Relaxed structures: HfGeO4

In HfGeO4, one Hf atom in 4 was replaced by V or Sb. All runs used one cell of 24 atoms, in which the atoms and the lattice relaxed.

HfGeO4 (C2/c), relaxed in PBE (Quantum ESPRESSO):
{"group": "C2/c", "cell": {"a": 6.928, "b": 10.625, "c": 4.899, "beta": 134.99}, "sites": [["Ge", "4e", 0, 0.375, 0.75], ["Hf", "4e", 0, 0.125, 0.25], ["O", "8f", 0.1739, 0.2931, 0.6547], ["O", "8f", 0.2308, 0.0431, 0.8069]]}

V substituting for Hf in HfGeO4 (C2/c), 1 in 4, spin-polarized, relaxed in PBE (Quantum ESPRESSO):
24
Lattice="-2.4341 -2.4338 -5.2297 -2.4341 -2.4338 5.2297 -4.866 4.8653 0" pbc="T T T"
Hf -4.867 -0.001 -5.228
O -3.715 -1.567 -4.34
O -6.019 1.565 -4.34
Hf -4.848 -2.44 -2.614
Hf -4.886 2.438 -2.614
O -3.238 -1.346 -1.725
O -6.496 1.343 -1.725
O -5.719 -1.302 -0.872
O -4.015 1.3 -0.872
O -3.982 -3.53 -0.848
O -5.752 3.528 -0.848
V -2.434 -2.434 0
Ge -4.867 -0.001 0.012
O -3.507 -0.87 0.83
O -6.227 0.868 0.83
O -3.518 -3.249 1.704
O -6.216 3.247 1.704
O -6.155 -1.572 1.757
O -3.579 1.57 1.757
Ge -4.843 -2.45 2.615
Ge -4.891 2.448 2.615
O -3.992 -1.141 3.493
O -5.742 1.139 3.493
Ge -2.434 -2.434 5.217

Sb substituting for Hf in HfGeO4 (C2/c), 1 in 4, spin-polarized, relaxed in PBE (Quantum ESPRESSO):
24
Lattice="-2.458 -2.4584 -5.377 -2.458 -2.4584 5.377 -4.9173 4.9183 0" pbc="T T T"
Ge -2.458 -2.458 -5.357
Hf -4.917 0.001 -5.375
O -3.799 -1.61 -4.517
O -6.034 1.612 -4.517
Hf -4.924 -2.446 -2.689
Hf -4.909 2.448 -2.689
O -3.355 -1.281 -1.836
O -6.478 1.283 -1.836
O -4.088 -3.615 -0.914
O -5.772 -1.331 -0.867
O -4.061 1.333 -0.867
O -5.746 3.617 -0.914
Sb -2.458 -2.458 -0.001
Ge -4.917 0.001 -0.02
O -3.626 -0.836 0.922
O -6.207 0.837 0.922
O -3.623 -3.349 1.841
O -6.248 -1.606 1.81
O -3.585 1.607 1.81
O -6.21 3.351 1.841
Ge -4.917 -2.436 2.687
Ge -4.917 2.437 2.687
O -4.069 -1.117 3.562
O -5.764 1.118 3.562
